Relaxed structures: Mg3GaAlO6

One point defect at a time was put into Mg3GaAlO6: O vacancy (site 3 of 6); Ga vacancy; Al interstitial. The perfect cell has 44 atoms. Its lattice was held, and the atoms relaxed.

Mg3GaAlO6 (R3m), relaxed in r2SCAN:
{"group": "R3m", "cell": {"a": 3.178, "c": 40.705}, "sites": [["Al", "3a", 0, 0, 0.0015], ["Ga", "3a", 0, 0, 0.136], ["Mg", "3a", 0, 0, 0.2642], ["Mg", "3a", 0, 0, 0.7389], ["Mg", "3a", 0, 0, 0.8664], ["O", "3a", 0, 0, 0.0874], ["O", "3a", 0, 0, 0.1848], ["O", "3a", 0, 0, 0.3127], ["O", "3a", 0, 0, 0.6905], ["O", "3a", 0, 0, 0.8028], ["O", "3a", 0, 0, 0.9147]]}

A neutral O vacancy (site 3 of 6) in Mg3GaAlO6 (R3m), 44-atom cell, relaxed in r2SCAN:
{"group": "R3m", "cell": {"a": 6.356, "c": 40.705}, "sites": [["Al", "3a", 0, 0, 0.0015], ["Al", "9b", 0.1669, 0.3337, 0.3348], ["Ga", "3a", 0, 0, 0.1408], ["Ga", "9b", 0.1669, 0.3339, 0.4688], ["Mg", "3a", 0, 0, 0.2641], ["Mg", "3a", 0, 0, 0.7387], ["Mg", "3a", 0, 0, 0.8666], ["Mg", "9b", 0.0005, 0.5002, 0.2638], ["Mg", "9b", 0.0028, 0.5014, 0.8654], ["Mg", "9b", 0.004, 0.502, 0.7392], ["O", "3a", 0, 0, 0.0891], ["O", "3a", 0, 0, 0.3126], ["O", "3a", 0, 0, 0.6904], ["O", "3a", 0, 0, 0.8028], ["O", "3a", 0, 0, 0.9148], ["O", "9b", 0.0002, 0.5001, 0.0873], ["O", "9b", 0.0009, 0.5004, 0.3124], ["O", "9b", 0.0013, 0.5006, 0.6905], ["O", "9b", 0.0014, 0.5007, 0.9139], ["O", "9b", 0.1673, 0.3345, 0.5182], ["O", "9b", 0.1679, 0.3358, 0.1369]]}

A neutral O vacancy (site 3 of 6) in Mg3GaAlO6 (R3m), 44-atom cell, relaxed in PBE:
{"group": "R3m", "cell": {"a": 6.433, "c": 41.136}, "sites": [["Al", "3a", 0, 0, 0.9986], ["Al", "9b", 0.0007, 0.5003, 0.9986], ["Ga", "3a", 0, 0, 0.8608], ["Ga", "9b", 0.0006, 0.5003, 0.8643], ["Mg", "3a", 0, 0, 0.1332], ["Mg", "3a", 0, 0, 0.2612], ["Mg", "3a", 0, 0, 0.736], ["Mg", "9b", 0.1669, 0.3338, 0.0695], ["Mg", "9b", 0.168, 0.3361, 0.5943], ["Mg", "9b", 0.1684, 0.3367, 0.4678], ["O", "3a", 0, 0, 0.085], ["O", "3a", 0, 0, 0.1974], ["O", "3a", 0, 0, 0.3096], ["O", "3a", 0, 0, 0.6874], ["O", "3a", 0, 0, 0.9113], ["O", "9b", 0.0015, 0.5007, 0.8149], ["O", "9b", 0.0026, 0.5013, 0.1961], ["O", "9b", 0.167, 0.334, 0.2462], ["O", "9b", 0.1672, 0.3344, 0.0209], ["O", "9b", 0.1672, 0.3345, 0.4192], ["O", "9b", 0.1674, 0.3347, 0.6429]]}

A neutral Ga vacancy in Mg3GaAlO6 (R3m), 44-atom cell, spin-polarized, relaxed in r2SCAN:
{"group": "R3m", "cell": {"a": 6.356, "c": 40.705}, "sites": [["Al", "3a", 0, 0, 0.0017], ["Al", "9b", 0.1671, 0.3342, 0.3348], ["Ga", "9b", 0.0034, 0.5017, 0.1359], ["Mg", "3a", 0, 0, 0.2635], ["Mg", "3a", 0, 0, 0.7394], ["Mg", "3a", 0, 0, 0.866], ["Mg", "9b", 0.1671, 0.3343, 0.5975], ["Mg", "9b", 0.1708, 0.3416, 0.0725], ["Mg", "9b", 0.171, 0.3419, 0.1992], ["O", "3a", 0, 0, 0.0795], ["O", "3a", 0, 0, 0.1937], ["O", "3a", 0, 0, 0.3124], ["O", "3a", 0, 0, 0.6906], ["O", "3a", 0, 0, 0.8028], ["O", "3a", 0, 0, 0.9146], ["O", "9b", 0.0001, 0.5, 0.3127], ["O", "9b", 0.0004, 0.5002, 0.087], ["O", "9b", 0.0087, 0.5043, 0.8034], ["O", "9b", 0.1669, 0.3338, 0.5186], ["O", "9b", 0.1675, 0.3351, 0.0237], ["O", "9b", 0.1676, 0.3352, 0.248]]}

A neutral Ga vacancy in Mg3GaAlO6 (R3m), 44-atom cell, spin-polarized, relaxed in PBE:
{"group": "R3m", "cell": {"a": 6.433, "c": 41.136}, "sites": [["Al", "3a", 0, 0, 0.9982], ["Al", "9b", 0.0011, 0.5006, 0.9987], ["Ga", "9b", 0.1688, 0.3376, 0.1975], ["Mg", "3a", 0, 0, 0.134], ["Mg", "3a", 0, 0, 0.2606], ["Mg", "3a", 0, 0, 0.7371], ["Mg", "9b", 0.0013, 0.5007, 0.7357], ["Mg", "9b", 0.0065, 0.5032, 0.261], ["Mg", "9b", 0.0069, 0.5035, 0.134], ["O", "3a", 0, 0, 0.0853], ["O", "3a", 0, 0, 0.1972], ["O", "3a", 0, 0, 0.3095], ["O", "3a", 0, 0, 0.688], ["O", "3a", 0, 0, 0.8046], ["O", "3a", 0, 0, 0.9217], ["O", "9b", 0.0002, 0.5001, 0.8144], ["O", "9b", 0.0034, 0.5017, 0.31], ["O", "9b", 0.0036, 0.5018, 0.085], ["O", "9b", 0.1669, 0.3337, 0.0206], ["O", "9b", 0.1671, 0.3342, 0.2466], ["O", "9b", 0.1707, 0.3414, 0.5298]]}

A neutral Al interstitial in Mg3GaAlO6 (R3m), 44-atom cell, relaxed in r2SCAN:
45
Lattice="3.178 5.5045 0 3.178 -5.5045 0 -3.178 1.8348 -13.5684" pbc="T T T"
O -0.019 0.024 -12.843
O -1.654 2.788 -12.68
O 1.599 2.759 -12.71
O -0.052 5.563 -12.68
Mg 0.03 -0.004 -10.957
Mg 1.705 2.698 -10.797
Mg -1.572 2.75 -10.718
Mg 0.022 5.51 -10.718
O 0.069 1.792 -10.333
O 1.672 4.568 -10.333
O 1.545 -0.879 -10.227
O 3.24 1.812 -9.98
Mg 0.166 1.707 -8.454
Mg 1.794 4.526 -8.454
Mg 1.529 -0.87 -8.313
O 1.936 -2.667 -7.871
O 3.289 -0.323 -7.871
Mg 3.412 1.713 -7.939
O 1.584 2.768 -7.689
O -0.009 0.018 -7.568
Al 0.087 3.632 -6.74
O 4.25 1.229 -6.025
O 1.812 -1.033 -5.816
Ga -0.473 0.286 -5.702
O 0.039 2.188 -5.52
O 1.313 4.396 -5.52
Ga 1.105 -2.62 -5.167
Ga 2.833 0.372 -5.167
Ga 1.833 2.624 -5.05
O -0.108 0.075 -3.744
O 1.465 -2.679 -3.318
O 3.064 0.091 -3.318
O 1.529 2.8 -3.172
Mg 3.08 -3.635 -2.906
Mg 4.699 -0.83 -2.906
Mg 1.423 -0.809 -2.83
Mg 3.104 1.891 -2.646
O 3.122 -3.696 -0.958
O 4.773 -0.837 -0.958
O 1.507 -0.857 -0.918
O 3.159 1.859 -0.788
Al 4.749 -2.729 -0.017
Al 3.168 0.034 -0.014
Al 6.318 0.035 -0.027
Al 4.744 2.763 -0.014

A neutral Al interstitial in Mg3GaAlO6 (R3m), 44-atom cell, relaxed in PBE:
45
Lattice="3.2166 5.5712 0 3.2166 -5.5712 0 -3.2166 1.8571 -13.7119" pbc="T T T"
O -0.014 0.021 -12.981
O -1.674 2.824 -12.817
O 1.623 2.79 -12.841
O -0.055 5.628 -12.817
Mg 0.031 -0.005 -11.074
Mg 1.726 2.731 -10.909
Mg -1.59 2.782 -10.837
Mg 0.024 5.577 -10.837
O 0.07 1.813 -10.447
O 1.692 4.624 -10.447
O 1.567 -0.892 -10.347
O 3.282 1.832 -10.092
Mg 0.162 1.732 -8.548
Mg 1.809 4.584 -8.548
Mg 1.548 -0.881 -8.413
O 1.955 -2.697 -7.959
O 3.324 -0.325 -7.959
Mg 3.449 1.736 -8.032
O 1.6 2.803 -7.783
O -0.009 0.018 -7.666
Al 0.086 3.678 -6.817
O 4.296 1.247 -6.091
O 1.833 -1.045 -5.884
Ga -0.478 0.289 -5.77
O 0.042 2.213 -5.585
O 1.332 4.448 -5.585
Ga 1.121 -2.65 -5.212
Ga 2.866 0.374 -5.212
Ga 1.854 2.657 -5.101
O -0.114 0.079 -3.77
O 1.48 -2.71 -3.34
O 3.098 0.092 -3.34
O 1.546 2.835 -3.198
Mg 3.116 -3.678 -2.928
Mg 1.437 -0.817 -2.851
Mg 4.754 -0.84 -2.928
Mg 3.138 1.915 -2.664
O 3.156 -3.743 -0.963
O 4.831 -0.842 -0.963
O 1.526 -0.868 -0.92
O 3.203 1.878 -0.788
Al 4.815 -2.767 -0.003
Al 3.217 0.031 -0.014
Al 6.395 0.035 -0.026
Al 4.81 2.79 -0.014
